Cubic Zr2RhZn from first principles

This crystal was modelled from Sc2RhZn (Fm-3m) by replacing Sc by Zr.

Our DFT code relaxed the cell in r2SCAN, with our DFT code's soft PAW datasets, plane waves to 500 eV, Gaussian smearing of 0.1 eV. A copy was also relaxed with the hybrid HSE06 (our DFT code), PBEsol (our DFT code) and the machine-learned potential PET-OMAD-S.

Computing times, on virtual CPUs of a shared AMD EPYC server
Method | k-points | One run
r2SCAN (our DFT code) | 11×11×11 | 27 s on 1 CPU
r2SCAN (VASP) | 11×11×11 | not given
PBEsol (our DFT code) | 11×11×11 | 21 s on 1 CPU
LAK (VASP) | 11×11×11 | not given
HSE06 (our DFT code) | 9×9×9 | 29 s on 6 CPUs
PET-OMAD-S | n/a | under 1 s on 1 CPU
PBEsol+DMFT (w2dynamics) | 16×16×16 | not given
One run is the wall time to compute the 4-atom cell from scratch, at fixed geometry with those k-points, plus any analysis of its bands, orbitals and charges, which differs between methods. DMFT's k-points and times are for primitive cells, which can have fewer atoms, and one run covers its bands and all the iterations of its loop.

A machine-learned potential finds that this structure, once disturbed, distorts and gains at least 50 meV per atom. The Fermi velocity is from interpolated bands, which at times puts it 10 to 20% too low. HSE06 tends to make a metal's bands too wide and its moments too large, so a GGA is often nearer to measurement. The density of states is a broadened average over interpolated bands, and can be 20% or more from the value at the Fermi level itself.

Cubic, Fm-3m (No. 225), with a = 6.618 Å
Zr 8c (1/4, 1/4, 1/4)
Zn 4b (0, 0, 1/2)
Rh 4a (0, 0, 0)

At 0 K, PBEsol finds no imaginary vibration at the zone centre, though PET-OMAD-S finds it unstable, with imaginary vibration in a supercell of 32 atoms (down to 63i cm⁻¹).

Formation energy (eV/atom): r2SCAN gives −0.482, HSE06 gives −0.509, PBEsol gives −0.448, PET-OMAD-S gives −0.455
Volume per atom (Å³): r2SCAN gives 18.12, HSE06 gives 18.10, PBEsol gives 17.64, PET-OMAD-S gives 17.62
Bulk modulus (GPa): HSE06 gives 142, PBEsol gives 146, PET-OMAD-S gives 137
Density of states at E_F (states/eV per atom): r2SCAN gives 0.91, HSE06 gives 0.78, PBEsol gives 0.95
Shear modulus (GPa): HSE06 gives 15, PET-OMAD-S gives 15
Debye temperature from elasticity (K): HSE06 gives 179, PET-OMAD-S gives 173
Highest phonon at Γ (cm⁻¹): HSE06 gives 185, PBEsol gives 186, PET-OMAD-S gives 187
Mean Fermi velocity (10⁵ m/s): r2SCAN gives 3.4, HSE06 gives 4.1, PBEsol gives 3.4

It has no band gap in r2SCAN, and the states at the Fermi level are mainly Zr d and Rh d. It has none in HSE06 either. Dynamical mean-field theory (PBEsol+DMFT in w2dynamics; U = 4.5 eV and J = 0.67 eV on Rh d) describes the paramagnet at 600 K. Such results depend on U and J. The paramagnet is a Fermi liquid. It has a mass enhancement of 1.0 and no large unscreened d moment.